Relaxed structures: SnMoS2Se2

In SnMoS2Se2, every Mo atom was replaced by W, Re or Pt. Each began in the structure of SnMoS2Se2, and the atoms and the lattice relaxed within its symmetry.

SnMoS2Se2 (P-6m2), relaxed in optB86b-vdW (VASP):
{"group": "P-6m2", "cell": {"a": 3.456, "c": 12.378}, "sites": [["Mo", "1d", "1/3", "2/3", 0.5], ["S", "2h", "1/3", "2/3", 0.1325], ["Se", "2i", "2/3", "1/3", 0.3688], ["Sn", "1e", "2/3", "1/3", 0]]}

SnMoS2Se2 (P-6m2), relaxed in SCAN+rVV10 (VASP):
{"group": "P-6m2", "cell": {"a": 3.445, "c": 12.589}, "sites": [["Mo", "1d", "1/3", "2/3", 0.5], ["S", "2h", "1/3", "2/3", 0.1287], ["Se", "2i", "2/3", "1/3", 0.3722], ["Sn", "1e", "2/3", "1/3", 0]]}

SnMoS2Se2 (P-6m2), relaxed in LDA (SIESTA):
{"group": "P-6m2", "cell": {"a": 3.432, "c": 11.963}, "sites": [["Mo", "1d", "1/3", "2/3", 0.5], ["S", "2h", "1/3", "2/3", 0.1374], ["Se", "2i", "2/3", "1/3", 0.364], ["Sn", "1e", "2/3", "1/3", 0]]}

SnWS2Se2 (P-6m2), unstable to distortion according to a learned potential, relaxed in r2SCAN+rVV10 (our DFT code):
{"group": "P-6m2", "cell": {"a": 3.441, "c": 12.607}, "sites": [["S", "2h", "1/3", "2/3", 0.1285], ["Se", "2i", "2/3", "1/3", 0.3717], ["Sn", "1e", "2/3", "1/3", 0], ["W", "1d", "1/3", "2/3", 0.5]]}

SnWS2Se2 (P-6m2), unstable to distortion according to a learned potential, relaxed in rVV10 (our DFT code):
{"group": "P-6m2", "cell": {"a": 3.508, "c": 12.515}, "sites": [["S", "2h", "1/3", "2/3", 0.1321], ["Se", "2i", "2/3", "1/3", 0.3688], ["Sn", "1e", "2/3", "1/3", 0], ["W", "1d", "1/3", "2/3", 0.5]]}

SnWS2Se2 (P-6m2), unstable to distortion according to a learned potential, relaxed in SCAN+rVV10 (VASP):
{"group": "P-6m2", "cell": {"a": 3.436, "c": 12.695}, "sites": [["S", "2h", "1/3", "2/3", 0.1276], ["Se", "2i", "2/3", "1/3", 0.373], ["Sn", "1e", "2/3", "1/3", 0], ["W", "1d", "1/3", "2/3", 0.5]]}

SnWS2Se2 (P-6m2), unstable to distortion according to a learned potential, relaxed in LDA (SIESTA):
{"group": "P-6m2", "cell": {"a": 3.426, "c": 12.022}, "sites": [["S", "2h", "1/3", "2/3", 0.1367], ["Se", "2i", "2/3", "1/3", 0.3638], ["Sn", "1e", "2/3", "1/3", 0], ["W", "1d", "1/3", "2/3", 0.5]]}

SnReS2Se2 (P-6m2), unstable to distortion according to a learned potential, relaxed in r2SCAN+rVV10 (our DFT code):
{"group": "P-6m2", "cell": {"a": 3.493, "c": 12.277}, "sites": [["Re", "1d", "1/3", "2/3", 0.5], ["S", "2h", "1/3", "2/3", 0.1321], ["Se", "2i", "2/3", "1/3", 0.3761], ["Sn", "1e", "2/3", "1/3", 0]]}

SnReS2Se2 (P-6m2), unstable to distortion according to a learned potential, relaxed in rVV10 (our DFT code):
{"group": "P-6m2", "cell": {"a": 3.56, "c": 12.183}, "sites": [["Re", "1d", "1/3", "2/3", 0.5], ["S", "2h", "1/3", "2/3", 0.136], ["Se", "2i", "2/3", "1/3", 0.3725], ["Sn", "1e", "2/3", "1/3", 0]]}

SnReS2Se2 (P-6m2), unstable to distortion according to a learned potential, relaxed in SCAN+rVV10 (VASP):
{"group": "P-6m2", "cell": {"a": 3.491, "c": 12.265}, "sites": [["Re", "1d", "1/3", "2/3", 0.5], ["S", "2h", "1/3", "2/3", 0.132], ["Se", "2i", "2/3", "1/3", 0.3771], ["Sn", "1e", "2/3", "1/3", 0]]}

SnReS2Se2 (P-6m2), unstable to distortion according to a learned potential, relaxed in LDA (SIESTA):
{"group": "P-6m2", "cell": {"a": 3.476, "c": 11.707}, "sites": [["Re", "1d", "1/3", "2/3", 0.5], ["S", "2h", "1/3", "2/3", 0.1408], ["Se", "2i", "2/3", "1/3", 0.3671], ["Sn", "1e", "2/3", "1/3", 0]]}

SnPtS2Se2 (P-6m2), unstable to distortion according to a learned potential, relaxed in rVV10 (our DFT code):
{"group": "P-6m2", "cell": {"a": 3.723, "c": 11.37}, "sites": [["Pt", "1d", "1/3", "2/3", 0.5], ["S", "2h", "1/3", "2/3", 0.1457], ["Se", "2i", "2/3", "1/3", 0.3711], ["Sn", "1e", "2/3", "1/3", 0]]}

SnPtS2Se2 (P-6m2), unstable to distortion according to a learned potential, relaxed in optB86b-vdW (VASP):
{"group": "P-6m2", "cell": {"a": 3.652, "c": 11.262}, "sites": [["Pt", "1d", "1/3", "2/3", 0.5], ["S", "2h", "1/3", "2/3", 0.1459], ["Se", "2i", "2/3", "1/3", 0.3706], ["Sn", "1e", "2/3", "1/3", 0]]}

SnPtS2Se2 (P-6m2), unstable to distortion according to a learned potential, relaxed in SCAN+rVV10 (VASP):
{"group": "P-6m2", "cell": {"a": 3.642, "c": 11.465}, "sites": [["Pt", "1d", "1/3", "2/3", 0.5], ["S", "2h", "1/3", "2/3", 0.1404], ["Se", "2i", "2/3", "1/3", 0.379], ["Sn", "1e", "2/3", "1/3", 0]]}

SnPtS2Se2 (P-6m2), unstable to distortion according to a learned potential, relaxed in LDA (SIESTA):
{"group": "P-6m2", "cell": {"a": 3.609, "c": 10.987}, "sites": [["Pt", "1d", "1/3", "2/3", 0.5], ["S", "2h", "1/3", "2/3", 0.1504], ["Se", "2i", "2/3", "1/3", 0.3648], ["Sn", "1e", "2/3", "1/3", 0]]}
